Crystal record: ZnTeO4 (F-43m)

The starting structure is that of ZnSO4 (F-43m), with S replaced by Te.

The geometry is from PBEsol (VASP, 520 eV cutoff) under symmetry constraints. Single-point runs followed with the hybrid PBE0@PBE (GPAW) and r2SCAN (GPAW). Values from the machine-learned potential PET-OMAD-S follow a separate relaxation.

Computing times, on virtual CPUs of a shared server
Method | k-points | One run
PBEsol (VASP) | 6×6×6 | not given
r2SCAN (GPAW) | 6×6×6 | 2.4 min on 2 CPUs
PBE0@PBE (GPAW) | 3×3×3 | 60 s on 2 CPUs
PET-OMAD-S | n/a | under 1 s on 1 CPU
One run is the wall time to compute the 6-atom cell from scratch, at fixed geometry with those k-points, plus any analysis of its bands, orbitals and charges, which differs between methods.

A machine-learned potential finds that this structure, once disturbed, distorts and gains at least 81 meV per atom. Spin-orbit coupling is left out of the properties listed below, though the crystal holds Te.

Cubic, F-43m (No. 216), with a = 8.576 Å
O 16e (0.128, 0.128, 0.128)
Zn 4a (0, 0, 0)
Te 4c (1/4, 1/4, 1/4)

Zn has 4 O at 1.90 Å; Te has 4 O at 1.81 Å.

Property | Method and value
Band gap (eV) | PBEsol gives 1.69, PBE0@PBE gives 4.34, r2SCAN gives 2.42
Formation energy (eV/atom) | PBEsol gives −0.908
Volume per atom (Å³) | PBEsol gives 26.28, PET-OMAD-S gives 27.12
Mean static permittivity | PBEsol gives 6.4
Bulk modulus (GPa) | PBEsol gives 64
Harmonic-mean electron mass (m_e) | PBEsol gives 0.279, r2SCAN gives 0.321
Mean electronic permittivity | PBEsol gives 2.85
Shear modulus (GPa) | PBEsol gives 7
Debye temperature from elasticity (K) | PBEsol gives 185
Highest TO phonon at Γ (cm⁻¹) | PBEsol gives 884, PET-OMAD-S gives 856

In PBEsol the gap is nearly direct; the valence edge is mainly O p; the conduction edge is mainly Te s, Zn s and O s. In GPAW, PBEsol gives a band gap of 1.86 eV. Local-orbital PBE in the program GPAW disagrees on the harmonic-mean electron mass, giving 0.437 m_e.

At 0 K, PBEsol finds it unstable, with imaginary vibration at the zone centre (down to 118i cm⁻¹).